Relaxed structures: Sc2Cu2Al2InSn

Biaxial strain was applied to Sc2Cu2Al2InSn in the (100) plane. Positive strain is tensile. Indices refer to the conventional cell of the ordered crystal (Cmmm). The atoms and the rest of the lattice relaxed, so that the only stress is the imposed one.

Sc2Cu2Al2InSn (Cmmm), +0.75% biaxial strain in the (100) plane, relaxed in r2SCAN:
{"group": "Cmmm", "cell": {"a": 8.184, "b": 8.383, "c": 4.183}, "sites": [["Al", "4j", 0, 0.2428, 0.5], ["Cu", "4h", 0.2476, 0, 0.5], ["In", "2a", 0, 0, 0], ["Sc", "4e", 0.25, 0.25, 0], ["Sn", "2b", 0, 0.5, 0]]}

Sc2Cu2Al2InSn (Cmmm), +0.75% biaxial strain in the (100) plane, relaxed in PBEsol:
{"group": "Cmmm", "cell": {"a": 8.105, "b": 8.327, "c": 4.161}, "sites": [["Al", "4j", 0, 0.2429, 0.5], ["Cu", "4h", 0.2484, 0, 0.5], ["In", "2a", 0, 0, 0], ["Sc", "4e", 0.25, 0.25, 0], ["Sn", "2b", 0, 0.5, 0]]}

Sc2Cu2Al2InSn (Cmmm), +0.75% biaxial strain in the (100) plane, relaxed in HSE06:
{"group": "Cmmm", "cell": {"a": 8.252, "b": 8.424, "c": 4.201}, "sites": [["Al", "4j", 0, 0.2431, 0.5], ["Cu", "4h", 0.2481, 0, 0.5], ["In", "2a", 0, 0, 0], ["Sc", "4e", 0.25, 0.25, 0], ["Sn", "2b", 0, 0.5, 0]]}

Sc2Cu2Al2InSn (Cmmm), +1.5% biaxial strain in the (100) plane, relaxed in r2SCAN:
{"group": "Cmmm", "cell": {"a": 8.135, "b": 8.445, "c": 4.214}, "sites": [["Al", "4j", 0, 0.2424, 0.5], ["Cu", "4h", 0.2476, 0, 0.5], ["In", "2a", 0, 0, 0], ["Sc", "4e", 0.25, 0.25, 0], ["Sn", "2b", 0, 0.5, 0]]}

Sc2Cu2Al2InSn (Cmmm), +1.5% biaxial strain in the (100) plane, relaxed in PBEsol:
{"group": "Cmmm", "cell": {"a": 8.055, "b": 8.389, "c": 4.192}, "sites": [["Al", "4j", 0, 0.2426, 0.5], ["Cu", "4h", 0.2485, 0, 0.5], ["In", "2a", 0, 0, 0], ["Sc", "4e", 0.25, 0.25, 0], ["Sn", "2b", 0, 0.5, 0]]}

Sc2Cu2Al2InSn (Cmmm), +1.5% biaxial strain in the (100) plane, relaxed in HSE06:
{"group": "Cmmm", "cell": {"a": 8.214, "b": 8.487, "c": 4.233}, "sites": [["Al", "4j", 0, 0.2427, 0.5], ["Cu", "4h", 0.248, 0, 0.5], ["In", "2a", 0, 0, 0], ["Sc", "4e", 0.25, 0.25, 0], ["Sn", "2b", 0, 0.5, 0]]}

Sc2Cu2Al2InSn (Cmmm), +2.25% biaxial strain in the (100) plane, relaxed in r2SCAN:
{"group": "Cmmm", "cell": {"a": 8.087, "b": 8.508, "c": 4.245}, "sites": [["Al", "4j", 0, 0.242, 0.5], ["Cu", "4h", 0.2477, 0, 0.5], ["In", "2a", 0, 0, 0], ["Sc", "4e", 0.25, 0.25, 0], ["Sn", "2b", 0, 0.5, 0]]}

Sc2Cu2Al2InSn (Cmmm), +2.25% biaxial strain in the (100) plane, relaxed in PBEsol:
{"group": "Cmmm", "cell": {"a": 8.004, "b": 8.451, "c": 4.223}, "sites": [["Al", "4j", 0, 0.2423, 0.5], ["Cu", "4h", 0.2486, 0, 0.5], ["In", "2a", 0, 0, 0], ["Sc", "4e", 0.25, 0.25, 0], ["Sn", "2b", 0, 0.5, 0]]}

Sc2Cu2Al2InSn (Cmmm), +2.25% biaxial strain in the (100) plane, relaxed in HSE06:
{"group": "Cmmm", "cell": {"a": 8.172, "b": 8.55, "c": 4.264}, "sites": [["Al", "4j", 0, 0.2422, 0.5], ["Cu", "4h", 0.248, 0, 0.5], ["In", "2a", 0, 0, 0], ["Sc", "4e", 0.25, 0.25, 0], ["Sn", "2b", 0, 0.5, 0]]}

Sc2Cu2Al2InSn (Cmmm), +2.25% biaxial strain in the (100) plane, other dimensions held, relaxed in r2SCAN:
{"group": "Cmmm", "cell": {"a": 8.232, "b": 8.508, "c": 4.245}, "sites": [["Al", "4j", 0, 0.242, 0.5], ["Cu", "4h", 0.2467, 0, 0.5], ["In", "2a", 0, 0, 0], ["Sc", "4e", 0.25, 0.25, 0], ["Sn", "2b", 0, 0.5, 0]]}

Sc2Cu2Al2InSn (Cmmm), +2.25% biaxial strain in the (100) plane, other dimensions held, relaxed in PBEsol:
{"group": "Cmmm", "cell": {"a": 8.155, "b": 8.451, "c": 4.223}, "sites": [["Al", "4j", 0, 0.2422, 0.5], ["Cu", "4h", 0.2478, 0, 0.5], ["In", "2a", 0, 0, 0], ["Sc", "4e", 0.25, 0.25, 0], ["Sn", "2b", 0, 0.5, 0]]}

Sc2Cu2Al2InSn (Cmmm), +2.25% biaxial strain in the (100) plane, other dimensions held, relaxed in HSE06:
{"group": "Cmmm", "cell": {"a": 8.289, "b": 8.55, "c": 4.264}, "sites": [["Al", "4j", 0, 0.2424, 0.5], ["Cu", "4h", 0.2474, 0, 0.5], ["In", "2a", 0, 0, 0], ["Sc", "4e", 0.25, 0.25, 0], ["Sn", "2b", 0, 0.5, 0]]}
